Relaxed structures: InGa4Sb5

The amount of Zn in InGa4Sb5 was varied, by putting it in place of one Ga atom (site 3 of 4) in cells of 30, 20 and 10 atoms. In each cell the atoms and the lattice relaxed.

Zn substituting for Ga (site 3 of 4) in InGa4Sb5 (Cm), 8.33% Zn, relaxed in PBEsol (GPAW):
30
Lattice="-7.2366 -6.5579 0.001 -7.2366 6.5579 0.001 5.2642 0 -9.2824" pbc="T T T"
Ga -1.967 -2.186 -9.195
Ga -9.201 -0.019 -9.233
Ga -1.964 2.205 -9.234
Sb 0.658 -2.186 -8.891
Sb -6.575 0.011 -8.845
Sb 0.662 2.175 -8.846
Ga -5.928 -2.186 -7.499
Ga 1.307 -0.028 -7.503
Ga -5.929 2.214 -7.502
Sb 3.908 -0.007 -6.953
Sb -3.328 2.193 -6.952
Sb -3.339 -2.186 -6.926
Ga -2.683 -4.385 -5.579
Ga -2.683 0.013 -5.579
Ga -2.655 4.372 -5.595
Sb -7.278 -2.186 -5.233
Sb -0.064 -0.008 -5.245
Sb -7.301 2.194 -5.244
In -6.544 -4.386 -3.701
In -6.544 0.014 -3.701
In -6.575 4.372 -3.676
Sb -3.809 -4.339 -3.197
Sb -3.809 -0.033 -3.197
Sb -3.818 4.372 -3.222
Ga -10.5 0.015 -1.857
Ga -3.264 2.171 -1.858
Zn -3.261 -2.186 -1.841
Sb -7.919 -4.373 -1.261
Sb -7.919 0.001 -1.261
Sb -7.969 4.372 -1.265

Zn substituting for Ga (site 3 of 4) in InGa4Sb5 (Cm), 12.5% Zn, relaxed in PBEsol (GPAW):
20
Lattice="-7.2048 2.1482 -0.011 0.0346 8.7076 -0.0017 -1.9896 -2.1829 -9.3463" pbc="T T T"
Ga -1.965 2.187 -9.281
Ga -1.959 6.511 -9.285
Sb -6.539 4.34 -8.961
Sb -6.567 -0.016 -8.926
Ga -5.925 2.181 -7.561
Ga -5.902 6.492 -7.554
Sb -3.325 2.169 -7.011
Sb -3.305 6.52 -6.993
Ga -2.689 -0.001 -5.621
Ga -2.658 4.329 -5.619
Sb -7.273 2.131 -5.296
Sb -7.244 6.511 -5.281
In -6.514 4.307 -3.735
In -6.494 8.683 -3.697
Sb -3.775 4.378 -3.236
Sb -3.744 8.654 -3.231
Ga -3.265 2.164 -1.895
Zn -3.239 6.509 -1.854
Sb -0.676 2.182 -1.279
Sb -0.69 6.533 -1.278

Zn substituting for Ga (site 3 of 4) in InGa4Sb5 (Cm), 25% Zn, relaxed in PBEsol (GPAW):
10
Lattice="0 -4.3207 0 -7.2237 2.1603 -0.0067 -1.9787 2.1603 -9.3576" pbc="T T T"
Ga -9.177 0 -9.305
Sb -6.551 0 -8.967
Ga -5.943 2.16 -7.56
Sb -3.337 2.16 -7.027
Ga -2.7 0 -5.621
Sb -7.298 2.16 -5.29
In -6.524 0 -3.693
Sb -3.787 0 -3.231
Zn -3.265 -2.16 -1.868
Sb -0.721 -2.16 -1.279
